Monoclinic Cu3Au2Sn from first principles

This crystal was modelled from Au5Sn (R32) by replacing 60% of the Au by Cu in an ordered pattern.

We optimised the atoms and lattice with plane-wave r2SCAN in VASP, keeping the symmetry. For comparison we relaxed it with the hybrid HSE06 (our DFT code), PBEsol (VASP) and the machine-learned potential PET-OMAD-S.

Computing times, on virtual CPUs of a shared AMD EPYC server
Method | k-points | One run
r2SCAN (VASP) | 9×9×9 | not given
PBEsol (VASP) | 9×9×9 | not given
r2SCAN+SOC (our DFT code) | 9×9×9 | 2.8 min on 16 CPUs
HSE06 (our DFT code) | 7×7×7 | 78 s on 6 CPUs
HISS (our DFT code) | 7×7×7 | 2 min on 6 CPUs
PET-OMAD-S | n/a | under 1 s on 1 CPU
One run is the wall time to compute the 6-atom cell from scratch, at fixed geometry with those k-points, plus any analysis of its bands, orbitals and charges, which differs between methods.

Optical values are for the mean permittivity over polarisations, from direct transitions, broadened by 0.1 eV or more, and lack excitons, local fields and phonons. They have a k-mesh of their own (14×14×14), which can leave them a few per cent off. Free electrons have Gaussian fillings of 0.2 eV here, and an assumed damping of 0.1 eV. In tests on known metals, the reflectance of orange or red light was typically 5 points off, but up to 30 in coloured ones such as copper and gold. In tests on known crystals, the index and extinction at 193 nm were typically 0.1 off, and at times 0.6. HSE06 tends to make a metal's bands too wide and its moments too large, so a GGA is often nearer to measurement. The density of states is a broadened average over interpolated bands, and can be 20% or more from the value at the Fermi level itself.

The crystal is monoclinic (C2). Its primitive cell in fractional coordinates:
a, b, c = 5.25, 5.25, 5.31 Å; α, β, γ = 56.9°, 56.9°, 52.55°
Sn 0.5467 0.4533 0.5
Cu 0.1962 0.1844 0.1274
Cu 0.8156 0.8038 0.8726
Cu 0.6529 0.3471 0
Au 0.9967 0.7081 0.3243
Au 0.2919 0.0033 0.6757

Property | r2SCAN | HSE06 | PBEsol | PET-OMAD-S
Formation energy (eV/atom) | 0.008 | −0.058 | −0.035 | −0.018
Volume per atom (Å³) | 15.36 | 15.61 | 15.03 | 15.02
Reflectance at 589 nm (%) | 66.7 | n/a | 66.9 | n/a
Refractive index at 589 nm | 1.99 | n/a | 1.95 | n/a
Extinction coefficient at 193 nm | 1.80 | n/a | 1.85 | n/a
Bulk modulus (GPa) | n/a | n/a | n/a | 130
Density of states within 0.4 eV of E_F (states/eV per atom) | 0.26 | 0.23 | 0.28 | n/a

It has no band gap in r2SCAN. It has none in HSE06 or HISS either.

At 0 K, PET-OMAD-S finds no imaginary vibration in a supercell of 48 atoms.